Relaxed structures: Ru5Rh

The amount of Pt in Ru5Rh was varied, by putting it in place of one Ru atom (site 4 of 7) in cells of 24 and 12 atoms. In each cell the atoms and the lattice relaxed.

Pt substituting for Ru (site 4 of 7) in Ru5Rh (Pmm2), 5% Pt, relaxed in PBE:
24
Lattice="-5.4543 0 0 2.7272 4.7277 0.0014 0 -0.0039 -12.9144" pbc="T T T"
Ru -2.724 1.581 -10.804
Ru -0.003 1.581 -10.804
Rh -1.364 3.932 -10.789
Rh 1.364 3.935 -10.751
Pt -4.091 0.784 -8.603
Ru -1.364 0.793 -8.606
Ru -2.722 3.144 -8.575
Ru -0.005 3.144 -8.575
Ru 1.364 3.942 -6.463
Ru -2.722 1.573 -6.424
Ru -0.006 1.573 -6.424
Ru -1.364 3.933 -6.426
Ru -4.091 0.786 -4.293
Ru -1.364 0.786 -4.307
Ru -2.727 3.15 -4.33
Ru 0 3.15 -4.33
Rh -1.364 3.94 -2.156
Rh 1.364 3.937 -2.158
Ru -2.728 1.581 -2.145
Ru 0 1.581 -2.145
Ru -4.091 0.787 -0.016
Ru -1.364 0.783 0
Ru -2.729 3.149 0
Ru 0.002 3.149 0

Pt substituting for Ru (site 4 of 7) in Ru5Rh (Pmm2), 10% Pt, relaxed in PBE:
12
Lattice="-2.7291 0 0 0 -4.7321 -0.0062 0 0.017 12.9704" pbc="T T T"
Ru 0 -3.145 2.073
Rh -1.365 -0.795 2.133
Pt -1.365 -3.934 4.322
Ru 0 -1.575 4.363
Ru -1.365 -0.778 6.517
Ru 0 -3.146 6.554
Ru 0 -1.563 8.622
Ru -1.365 -3.933 8.655
Ru 0 -3.134 10.809
Rh -1.365 -0.776 10.8
Ru -1.365 -3.935 12.946
Ru 0 -1.559 12.962
